Bi3SbAs4Se4 (Cm)

Bi3SbAs4Se4 was built from BiAsSe (C2/m) by replacing 25% of the Bi by Sb in an ordered pattern.

Method
We optimised the atoms and lattice with plane-wave r2SCAN+D3(BJ) in VASP, keeping the symmetry.

Computing times, on virtual CPUs of a shared Intel Xeon server
Method | k-points | One run
r2SCAN+D3(BJ) (VASP) | 5×5×5 | not given
r2SCAN+D3(BJ) (GPAW) | 5×5×5 | 18 min on 8 CPUs
r2SCAN0 (VASP) | 3×3×3 | not given
HSE06+D3(BJ) (VASP) | 3×3×3 | not given
One run is the wall time to compute the 12-atom cell from scratch, at fixed geometry with those k-points, plus any analysis of its bands, orbitals and charges, which differs between methods.

A machine-learned potential finds that this structure, once disturbed, distorts and gains at least 8 meV per atom.

Structure
Monoclinic, Cm (No. 8), with a = 20.877 Å, b = 5.639 Å, c = 5.789 Å, β = 105.6°
As 2a (0.9892, 0, 0.789), 2a (0.4930, 0, 0.289), 2a (0.5066, 0, 0.723), 2a (0.0069, 0, 0.225)
Se 2a (0.6757, 0, 0.411), 2a (0.1756, 0, 0.912), 2a (0.8249, 0, 0.062), 2a (0.3278, 0, 0.586)
Sb 2a (0.8540, 0, 0.650)
Bi 2a (0.3546, 0, 0.146), 2a (0.6458, 0, 0.853), 2a (0.1460, 0, 0.353)

Bi has 1 As at 2.78 to 2.80 and 4 Se at 2.75 to 3.14 Å; Sb has 1 As at 2.72 and 3 Se at 2.62 to 2.88 Å.

Properties
Method | Formation energy (eV/atom) | Volume per atom (Å³)
r2SCAN+D3(BJ) | −0.143 | 27.35

It has no band gap in r2SCAN+D3(BJ).